Relaxed structures: Zr3C2N

In Zr3C2N, one C atom in 12 (site 1 of 3) was replaced by O or S. All runs used one cell of 36 atoms, in which the atoms and the lattice relaxed.

O substituting for C (site 1 of 3) in Zr3C2N (P-31m), 1 in 12, relaxed in PBEsol:
{"group": "R-3m", "cell": {"a": 9.682, "c": 16.47}, "sites": [["C", "3b", 0, 0, 0.5], ["C", "6c", 0, 0, 0.1648], ["C", "6c", 0, 0, 0.3333], ["C", "18f", 0, 0.3294, 0], ["N", "18g", 0, 0.3307, 0.5], ["O", "3a", 0, 0, 0], ["Zr", "18h", 0.1081, 0.554, 0.7529], ["Zr", "18h", 0.1086, 0.5543, 0.4147], ["Zr", "18h", 0.1092, 0.5546, 0.0829]]}

S substituting for C (site 1 of 3) in Zr3C2N (P-31m), 1 in 12, relaxed in PBEsol:
{"group": "R-3m", "cell": {"a": 9.767, "c": 16.56}, "sites": [["C", "3b", 0, 0, 0.5], ["C", "6c", 0, 0, 0.1683], ["C", "6c", 0, 0, 0.3338], ["C", "18f", 0, 0.3327, 0], ["N", "18g", 0, 0.331, 0.5], ["S", "3a", 0, 0, 0], ["Zr", "18h", 0.0978, 0.5489, 0.757], ["Zr", "18h", 0.1082, 0.5541, 0.4143], ["Zr", "18h", 0.1099, 0.5549, 0.0816]]}
